Tetragonal Y4Ga3AlN8 from first principles

This crystal was built from In4Ga3AlN8 (P-4; itself made from Ga3AlN4 by substitution) by replacing In by Y.

Method
We optimised the atoms and lattice with plane-wave PBE in VASP, keeping the symmetry. We then ran the hybrid PBE0@PBE (GPAW) and r2SCAN (VASP) on the result. For comparison we relaxed it with the machine-learned potential PET-MAD-S 1.6.

Computing times, on virtual CPUs of a shared server
Method | k-points | One run
PBE (VASP) | 6×6×3 | not given
r2SCAN (VASP) | 6×6×3 | not given
PBE0@PBE (GPAW) | 4×4×2 | 5.1 min on 6 CPUs
PET-MAD-S 1.6 | n/a | under 1 s on 1 CPU
One run is the wall time to compute the 16-atom cell from scratch, at fixed geometry with those k-points, plus any analysis of its bands, orbitals and charges, which differs between methods.

Structure
The crystal is tetragonal, P-4 (No. 81), with a = 5.178 Å, c = 8.514 Å. Its sites are N 4h (0.206, 0.282, 0.583), 4h (0.262, 0.239, 0.156); Al 1b (0, 0, 1/2); Ga 2g (1/2, 0, 0.274), 1d (1/2, 1/2, 1/2); Y 1a (0, 0, 0), 2g (0, 1/2, 0.310), 1c (1/2, 1/2, 0). Y has 4 N at 2.26 to 2.32 Å; Al has 4 N at 1.94 Å; Ga has 4 N at 1.97 to 2.02 Å.

Properties
Property | Method and value
Band gap (eV) | PBE gives 1.93, PBE0@PBE gives 3.67, r2SCAN gives 2.36
Formation energy (eV/atom) | PBE gives −0.976, PET-MAD-S 1.6 gives −1.205
Volume per atom (Å³) | PBE gives 14.27, PET-MAD-S 1.6 gives 13.99
Bulk modulus (GPa) | PET-MAD-S 1.6 gives 143
Harmonic-mean electron mass (m_e) | PBE gives 0.301

In PBE the gap is nearly direct; the valence edge is mainly N p.

Stability
At 0 K, PET-MAD-S 1.6 finds no imaginary vibration in a supercell of 64 atoms.